Relaxed structures: Mn4ZnGaC2

One point defect at a time was put into Mn4ZnGaC2: C vacancy; Ga vacancy; Mn-on-Ga antisite. The perfect cell has 32 atoms. Its lattice was held, and the atoms relaxed.

Mn4ZnGaC2 (P-6m2), spin-polarized, relaxed in r2SCAN:
{"group": "P-6m2", "cell": {"a": 2.871, "c": 12.645}, "sites": [["C", "2h", "1/3", "2/3", 0.2505], ["Ga", "1f", "2/3", "1/3", 0.5], ["Mn", "2g", 0, 0, 0.3371], ["Mn", "2i", "2/3", "1/3", 0.1666], ["Zn", "1a", 0, 0, 0]]}

Mn4ZnGaC2 (P-6m2), spin-polarized, relaxed in r2SCAN+rVV10:
{"group": "P-6m2", "cell": {"a": 2.86, "c": 12.6}, "sites": [["C", "2i", "2/3", "1/3", 0.2504], ["Ga", "1d", "1/3", "2/3", 0.5], ["Mn", "2g", 0, 0, 0.3373], ["Mn", "2h", "1/3", "2/3", 0.166], ["Zn", "1a", 0, 0, 0]]}

A neutral C vacancy in Mn4ZnGaC2 (P-6m2), 32-atom cell, spin-polarized, relaxed in r2SCAN:
{"group": "P3m1", "cell": {"a": 5.742, "c": 12.645}, "sites": [["C", "1a", 0, 0, 0.7492], ["C", "3d", 0, 0.5, 0.7492], ["C", "3d", 0.0001, 0.5, 0.2508], ["Ga", "1b", "1/3", "2/3", 0.5021], ["Ga", "3d", 0.3344, 0.1672, 0.5], ["Mn", "1b", "1/3", "2/3", 0.1704], ["Mn", "1b", "1/3", "2/3", 0.8332], ["Mn", "1c", "2/3", "1/3", 0.3343], ["Mn", "1c", "2/3", "1/3", 0.6635], ["Mn", "3d", 0.1667, 0.3334, 0.6633], ["Mn", "3d", 0.1689, 0.3379, 0.34], ["Mn", "3d", 0.3329, 0.1665, 0.8332], ["Mn", "3d", 0.3373, 0.1687, 0.1629], ["Zn", "1c", "2/3", "1/3", 0.9976], ["Zn", "3d", 0.1676, 0.3352, 0.0002]]}

A neutral C vacancy in Mn4ZnGaC2 (P-6m2), 32-atom cell, spin-polarized, relaxed in PBEsol:
{"group": "P3m1", "cell": {"a": 5.68, "c": 12.239}, "sites": [["C", "1a", 0, 0, 0.7496], ["C", "3d", 0.5001, 0.0002, 0.7488], ["C", "3d", 0.5002, 0.0005, 0.2499], ["Ga", "1b", "1/3", "2/3", 0.4953], ["Ga", "3d", 0.3315, 0.1658, 0.4976], ["Mn", "1b", "1/3", "2/3", 0.1713], ["Mn", "1b", "1/3", "2/3", 0.8315], ["Mn", "1c", "2/3", "1/3", 0.3338], ["Mn", "1c", "2/3", "1/3", 0.6627], ["Mn", "3d", 0.1656, 0.3312, 0.3353], ["Mn", "3d", 0.1665, 0.333, 0.6631], ["Mn", "3d", 0.3155, 0.1577, 0.1716], ["Mn", "3d", 0.3341, 0.167, 0.8319], ["Zn", "1c", "2/3", "1/3", 0.0059], ["Zn", "3d", 0.1675, 0.3349, 0.0014]]}

A neutral C vacancy in Mn4ZnGaC2 (P-6m2), 32-atom cell, spin-polarized, relaxed in r2SCAN+rVV10:
{"group": "P3m1", "cell": {"a": 5.721, "c": 12.6}, "sites": [["C", "1a", 0, 0, 0.7494], ["C", "3d", 0.5, 0, 0.2507], ["C", "3d", 0.5, 0.0001, 0.7493], ["Ga", "1b", "1/3", "2/3", 0.5019], ["Ga", "3d", 0.3345, 0.1673, 0.5], ["Mn", "1b", "1/3", "2/3", 0.1698], ["Mn", "1b", "1/3", "2/3", 0.8337], ["Mn", "1c", "2/3", "1/3", 0.3346], ["Mn", "1c", "2/3", "1/3", 0.6632], ["Mn", "3d", 0.1667, 0.3334, 0.663], ["Mn", "3d", 0.1685, 0.3371, 0.3401], ["Mn", "3d", 0.3329, 0.1664, 0.8339], ["Mn", "3d", 0.3367, 0.1684, 0.1625], ["Zn", "1c", "2/3", "1/3", 0.9977], ["Zn", "3d", 0.1677, 0.3353, 0.0002]]}

A neutral Ga vacancy in Mn4ZnGaC2 (P-6m2), 32-atom cell, spin-polarized, relaxed in r2SCAN:
{"group": "P-6m2", "cell": {"a": 5.742, "c": 12.645}, "sites": [["C", "2i", "2/3", "1/3", 0.253], ["C", "6n", 0.1667, 0.3334, 0.2526], ["Ga", "3k", 0.5014, 0.0027, 0.5], ["Mn", "2g", 0, 0, 0.167], ["Mn", "2h", "1/3", "2/3", 0.3385], ["Mn", "6n", 0.001, 0.5005, 0.1676], ["Mn", "6n", 0.3294, 0.1647, 0.3378], ["Zn", "1c", "1/3", "2/3", 0], ["Zn", "3j", 0.3341, 0.1671, 0]]}

A neutral Ga vacancy in Mn4ZnGaC2 (P-6m2), 32-atom cell, spin-polarized, relaxed in PBEsol:
{"group": "P-6m2", "cell": {"a": 5.68, "c": 12.239}, "sites": [["C", "2i", "2/3", "1/3", 0.252], ["C", "6n", 0.1665, 0.3331, 0.2529], ["Ga", "3k", 0.5006, 0.0011, 0.5], ["Mn", "2g", 0, 0, 0.1705], ["Mn", "2h", "1/3", "2/3", 0.3369], ["Mn", "6n", 0.0011, 0.5006, 0.1686], ["Mn", "6n", 0.3364, 0.1682, 0.3371], ["Zn", "1c", "1/3", "2/3", 0], ["Zn", "3j", 0.3308, 0.1654, 0]]}

A neutral Ga vacancy in Mn4ZnGaC2 (P-6m2), 32-atom cell, spin-polarized, relaxed in r2SCAN+rVV10:
{"group": "P-6m2", "cell": {"a": 5.721, "c": 12.6}, "sites": [["C", "2i", "2/3", "1/3", 0.2531], ["C", "6n", 0.1667, 0.3335, 0.2525], ["Ga", "3k", 0.5012, 0.0024, 0.5], ["Mn", "2g", 0, 0, 0.1666], ["Mn", "2h", "1/3", "2/3", 0.3388], ["Mn", "6n", 0.0009, 0.5004, 0.1671], ["Mn", "6n", 0.3292, 0.1646, 0.3383], ["Zn", "1c", "1/3", "2/3", 0], ["Zn", "3j", 0.334, 0.167, 0]]}

A neutral Mn-on-Ga antisite in Mn4ZnGaC2 (P-6m2), 32-atom cell, spin-polarized, relaxed in r2SCAN:
{"group": "P-6m2", "cell": {"a": 5.742, "c": 12.645}, "sites": [["C", "2i", "2/3", "1/3", 0.2478], ["C", "6n", 0.1664, 0.3329, 0.2488], ["Ga", "3k", 0.5023, 0.0046, 0.5], ["Mn", "1b", 0, 0, 0.5], ["Mn", "2g", 0, 0, 0.164], ["Mn", "2h", "1/3", "2/3", 0.3378], ["Mn", "6n", 0.0012, 0.5006, 0.1646], ["Mn", "6n", 0.3351, 0.1676, 0.3332], ["Zn", "1c", "1/3", "2/3", 0], ["Zn", "3j", 0.3332, 0.1666, 0]]}

A neutral Mn-on-Ga antisite in Mn4ZnGaC2 (P-6m2), 32-atom cell, spin-polarized, relaxed in PBEsol:
{"group": "P-6m2", "cell": {"a": 5.68, "c": 12.239}, "sites": [["C", "2i", "2/3", "1/3", 0.2482], ["C", "6n", 0.1669, 0.3339, 0.2505], ["Ga", "3k", 0.502, 0.004, 0.5], ["Mn", "1b", 0, 0, 0.5], ["Mn", "2g", 0, 0, 0.1683], ["Mn", "2h", "1/3", "2/3", 0.3372], ["Mn", "6n", 0.002, 0.501, 0.1672], ["Mn", "6n", 0.3337, 0.1669, 0.334], ["Zn", "1c", "1/3", "2/3", 0], ["Zn", "3j", 0.3324, 0.1662, 0]]}

A neutral Mn-on-Ga antisite in Mn4ZnGaC2 (P-6m2), 32-atom cell, spin-polarized, relaxed in r2SCAN+rVV10:
{"group": "P-6m2", "cell": {"a": 5.721, "c": 12.6}, "sites": [["C", "2i", "2/3", "1/3", 0.2475], ["C", "6n", 0.1664, 0.3328, 0.2488], ["Ga", "3k", 0.5022, 0.0043, 0.5], ["Mn", "1b", 0, 0, 0.5], ["Mn", "2g", 0, 0, 0.1636], ["Mn", "2h", "1/3", "2/3", 0.338], ["Mn", "6n", 0.0013, 0.5007, 0.164], ["Mn", "6n", 0.3355, 0.1678, 0.3336], ["Zn", "1c", "1/3", "2/3", 0], ["Zn", "3j", 0.333, 0.1665, 0]]}
